Relaxed structures: Ga4PAs2Sb

Biaxial strain was applied to Ga4PAs2Sb in the (0001) plane. Positive strain is tensile. Indices refer to the conventional cell of the ordered crystal (R3m). The atoms and the rest of the lattice relaxed, so that the only stress is the imposed one.

Ga4PAs2Sb (R3m), +1% biaxial strain in the (0001) plane, relaxed in PBEsol (VASP):
{"group": "R3m", "cell": {"a": 4.086, "c": 39.501}, "sites": [["As", "3a", 0, 0, 0.6884], ["As", "3a", 0, 0, 0.9399], ["Ga", "3a", 0, 0, 0.0021], ["Ga", "3a", 0, 0, 0.2535], ["Ga", "3a", 0, 0, 0.4941], ["Ga", "3a", 0, 0, 0.7507], ["P", "3a", 0, 0, 0.4347], ["Sb", "3a", 0, 0, 0.1866]]}

Ga4PAs2Sb (R3m), +2% biaxial strain in the (0001) plane, relaxed in PBEsol (VASP):
{"group": "R3m", "cell": {"a": 4.126, "c": 39.322}, "sites": [["As", "3a", 0, 0, 0.6883], ["As", "3a", 0, 0, 0.9397], ["Ga", "3a", 0, 0, 0.0023], ["Ga", "3a", 0, 0, 0.2536], ["Ga", "3a", 0, 0, 0.4943], ["Ga", "3a", 0, 0, 0.7508], ["P", "3a", 0, 0, 0.4346], ["Sb", "3a", 0, 0, 0.1864]]}

Ga4PAs2Sb (R3m), +3% biaxial strain in the (0001) plane, relaxed in PBEsol (VASP):
{"group": "R3m", "cell": {"a": 4.167, "c": 39.15}, "sites": [["As", "3a", 0, 0, 0.6881], ["As", "3a", 0, 0, 0.9396], ["Ga", "3a", 0, 0, 0.0024], ["Ga", "3a", 0, 0, 0.2538], ["Ga", "3a", 0, 0, 0.4946], ["Ga", "3a", 0, 0, 0.7509], ["P", "3a", 0, 0, 0.4345], ["Sb", "3a", 0, 0, 0.1862]]}

Ga4PAs2Sb (R3m), +3% biaxial strain in the (0001) plane, other dimensions held, relaxed in PBEsol (VASP):
{"group": "R3m", "cell": {"a": 4.167, "c": 39.703}, "sites": [["As", "3a", 0, 0, 0.6883], ["As", "3a", 0, 0, 0.9398], ["Ga", "3a", 0, 0, 0.0022], ["Ga", "3a", 0, 0, 0.2535], ["Ga", "3a", 0, 0, 0.4944], ["Ga", "3a", 0, 0, 0.7508], ["P", "3a", 0, 0, 0.4348], ["Sb", "3a", 0, 0, 0.1863]]}
